Relaxed structures: PtPb3Bi

One point defect at a time was put into PtPb3Bi: Pb vacancy (4-fold site); Pb vacancy (1-fold site). The perfect cell has 40 atoms. Its lattice was held, and the atoms relaxed.

PtPb3Bi (P42/mnm), relaxed in r2SCAN:
{"group": "P4_2/mnm", "cell": {"a": 11.559, "c": 4.153}, "sites": [["Bi", "4g", 0.2035, 0.2035, 0.5], ["Pb", "4f", 0.1019, 0.8981, 0.5], ["Pb", "8i", 0.0035, 0.3281, 0], ["Pt", "4f", 0.0862, 0.0862, 0]]}

PtPb3Bi (P42/mnm), relaxed in PBEsol:
{"group": "P4_2/mnm", "cell": {"a": 11.417, "c": 4.102}, "sites": [["Bi", "4g", 0.2054, 0.2054, 0.5], ["Pb", "4f", 0.104, 0.896, 0.5], ["Pb", "8i", 0.0029, 0.33, 0], ["Pt", "4f", 0.0861, 0.0861, 0]]}

A neutral Pb vacancy (4-fold site) in PtPb3Bi (P42/mnm), 40-atom cell, relaxed in r2SCAN:
{"group": "Amm2", "cell": {"a": 8.306, "b": 16.347, "c": 16.347}, "sites": [["Bi", "4c", 0.2448, 0, 0.2038], ["Bi", "4c", 0.2501, 0, 0.796], ["Bi", "4d", 0, 0.1981, 0.4997], ["Bi", "4e", 0.5, 0.2084, 0.4999], ["Pb", "2a", 0, 0, 0.581], ["Pb", "2b", 0.5, 0, 0.3979], ["Pb", "2b", 0.5, 0, 0.6055], ["Pb", "4d", 0, 0.1624, 0.8334], ["Pb", "4d", 0, 0.1641, 0.163], ["Pb", "4e", 0.5, 0.1607, 0.1716], ["Pb", "4e", 0.5, 0.1662, 0.8346], ["Pb", "8f", 0.238, 0.1584, 0.34], ["Pb", "8f", 0.251, 0.1018, 0.9997], ["Pb", "8f", 0.2518, 0.1658, 0.6632], ["Pt", "2a", 0, 0, 0.0841], ["Pt", "2a", 0, 0, 0.913], ["Pt", "2b", 0.5, 0, 0.0881], ["Pt", "2b", 0.5, 0, 0.9136], ["Pt", "8f", 0.2619, 0.0866, 0.5012]]}

A neutral Pb vacancy (4-fold site) in PtPb3Bi (P42/mnm), 40-atom cell, relaxed in PBEsol:
{"group": "Amm2", "cell": {"a": 8.205, "b": 16.146, "c": 16.146}, "sites": [["Bi", "4c", 0.2458, 0, 0.205], ["Bi", "4c", 0.2497, 0, 0.7943], ["Bi", "4d", 0, 0.2001, 0.4998], ["Bi", "4e", 0.5, 0.2099, 0.4998], ["Pb", "2a", 0, 0, 0.5853], ["Pb", "2b", 0.5, 0, 0.3956], ["Pb", "2b", 0.5, 0, 0.6076], ["Pb", "4d", 0, 0.1643, 0.8335], ["Pb", "4d", 0, 0.165, 0.1639], ["Pb", "4e", 0.5, 0.1623, 0.1715], ["Pb", "4e", 0.5, 0.1666, 0.8334], ["Pb", "8f", 0.2401, 0.1598, 0.3388], ["Pb", "8f", 0.2509, 0.1039, 0.9998], ["Pb", "8f", 0.2509, 0.1661, 0.664], ["Pt", "2a", 0, 0, 0.084], ["Pt", "2a", 0, 0, 0.9131], ["Pt", "2b", 0.5, 0, 0.0876], ["Pt", "2b", 0.5, 0, 0.9137], ["Pt", "8f", 0.2613, 0.0863, 0.501]]}
